Relaxed structures: ZnIn2S4

One point defect at a time was put into ZnIn2S4: S vacancy; Zn-on-In antisite; Li interstitial. The perfect cell has 28 atoms. Its lattice was held, and the atoms relaxed.

ZnIn2S4 (Fd-3m), relaxed in PBE (VASP):
{"group": "Fd-3m", "origin": 2, "cell": {"a": 10.744}, "sites": [["In", "16c", 0, 0, 0], ["S", "32e", 0.0043, 0.0043, 0.2457], ["Zn", "8b", 0.125, 0.125, 0.625]]}

A neutral S vacancy in ZnIn2S4 (Fd-3m), 28-atom cell, relaxed in PBE (VASP):
27
Lattice="5.3718 -5.3718 0 5.3718 5.3718 0 0 0 10.7435" pbc="T T T"
In 1.323 1.3 1.336
S 9.436 1.287 1.25
S 3.984 1.381 1.267
S 6.626 4.035 1.27
S 6.739 -1.441 1.427
In 9.351 -1.321 1.39
Zn 2.72 -2.676 2.647
In 4.064 1.153 3.797
S 1.412 1.226 3.99
S 6.682 1.192 4.013
S 3.924 3.784 4.039
In 6.608 -1.552 4.106
S 4.022 -1.381 4.134
Zn 5.305 5.129 5.454
In 7.214 1.307 6.522
S 4.298 -3.934 6.692
S 6.564 -1.18 6.701
S 6.771 3.851 6.78
In 3.82 -0.076 6.923
Zn 7.667 -2.287 8.375
In 4.095 -4.026 9.285
S 3.977 -1.38 9.332
S 6.785 1.281 9.253
S 1.333 1.258 9.436
In 6.722 3.85 9.399
S 9.441 -1.294 9.481
Zn 5.384 -0.074 10.723

A neutral Zn-on-In antisite in ZnIn2S4 (Fd-3m), 28-atom cell, spin-polarized, relaxed in PBE (VASP):
{"group": "P2/m", "cell": {"a": 7.597, "b": 7.597, "c": 10.744, "beta": 90.0}, "sites": [["In", "1d", 0.5, 0, 0], ["In", "1f", 0, 0.5, 0.5], ["In", "1h", 0.5, 0.5, 0.5], ["In", "4o", 0.2445, 0.2486, 0.2466], ["S", "2m", 0.0035, 0, 0.2374], ["S", "2m", 0.4894, 0, 0.2458], ["S", "2n", 0.0054, 0.5, 0.254], ["S", "2n", 0.4884, 0.5, 0.2525], ["S", "4o", 0.2426, 0.2357, 0.002], ["S", "4o", 0.2495, 0.2577, 0.4945], ["Zn", "1a", 0, 0, 0], ["Zn", "2m", 0.2473, 0, 0.6274], ["Zn", "2n", 0.2527, 0.5, 0.8798]]}

A neutral Li interstitial in ZnIn2S4 (Fd-3m), 28-atom cell, relaxed in PBE (VASP):
29
Lattice="5.3718 -5.3718 0 5.3718 5.3718 0 0 0 10.7435" pbc="T T T"
Zn 5.396 0.037 0.032
S 9.431 1.302 1.329
S 6.661 4.072 1.329
In 6.7 -4.029 1.358
S 6.742 -1.387 1.382
In 9.387 -1.344 1.354
S 3.972 1.383 1.382
Zn 8.009 2.649 2.679
S 9.262 -1.469 3.957
In 6.641 -1.358 4.018
In 4.002 1.281 4.017
S 6.706 -4.025 4.071
S 4.031 -1.328 4.096
S 6.643 1.283 4.089
Zn 10.588 -0.144 5.25
Li 6.695 -4.028 6.733
S 6.685 -1.354 6.701
In 4.014 -1.344 6.726
S 4.005 1.326 6.7
In 6.7 1.343 6.729
S 4.026 -4.013 6.754
S 1.346 -1.332 6.754
Zn 8.19 -2.542 8.2
In 4.033 -3.967 9.437
S 6.7 -4.031 9.385
S 4.002 -1.357 9.358
In 1.394 -1.326 9.438
S 6.763 1.404 9.368
S 9.515 -1.216 9.496
